Relaxed structures: GeYSbTe4

In a sheet of GeYSbTe4, one Te atom in 16 (next to 3 Ge and 3 Sb) was replaced by P or As. All runs used one cell of 28 atoms, in which the atoms and the in-plane lattice relaxed.

P substituting for Te (next to 3 Ge and 3 Sb) in a sheet of GeYSbTe4, 1 in 16, relaxed in PBE (GPAW):
28
Lattice="8.5491 0 0 -4.2745 7.4037 0 0 0 23.8412" pbc="T T F"
Te 0 0.026 6.495
Te -2.114 3.689 6.495
Te 2.114 3.689 6.495
Te 4.275 0 6.635
Sb 4.275 4.936 8.101
Sb 2.1 1.255 8.265
Sb 6.449 1.255 8.265
Sb 0 4.893 8.265
P 0 2.468 10.201
Te 4.275 2.476 10.196
Te -2.144 6.166 10.196
Te 2.144 6.166 10.196
Ge 0 0.332 11.629
Ge -1.85 3.536 11.629
Ge 1.85 3.536 11.629
Ge 4.275 0 11.784
Te 2.11 1.249 13.599
Te 6.439 1.249 13.599
Te 0 4.905 13.599
Te 4.275 4.936 13.598
Y 4.275 2.535 15.572
Y -2.195 6.136 15.572
Y 2.195 6.136 15.572
Y 0 2.468 15.654
Te 4.275 0 17.172
Te 2.142 3.705 17.307
Te 6.407 3.705 17.307
Te 4.275 7.398 17.307

As substituting for Te (next to 3 Ge and 3 Sb) in a sheet of GeYSbTe4, 1 in 16, relaxed in PBE (GPAW):
28
Lattice="8.6123 -0.0493 0 -4.3489 7.4339 0 0 0 23.8412" pbc="T T F"
Te 8.581 0 6.522
Te 2.07 3.69 6.522
Te 6.402 3.685 6.487
Te 4.269 -0.007 6.576
Sb 4.207 4.952 8.126
Sb 6.356 1.235 8.197
Sb -0.111 4.999 8.197
Sb 1.872 1.377 8.375
As -0.037 2.48 10.158
Te 4.282 2.453 10.216
Te -2.203 6.186 10.216
Te 2.106 6.165 10.189
Ge -0.05 0.287 11.634
Ge 1.855 3.587 11.634
Ge 4.256 0.001 11.824
Ge 6.34 3.72 11.854
Te 2.185 1.197 13.614
Te 6.529 1.159 13.613
Te 0.041 4.887 13.613
Te 4.356 4.866 13.607
Y 4.349 2.437 15.605
Y -2.156 6.136 15.605
Y 2.191 6.116 15.616
Y 0.042 2.434 15.651
Te 0.033 7.362 17.23
Te 2.213 3.649 17.286
Te -2.103 3.672 17.289
Te -4.274 7.38 17.286
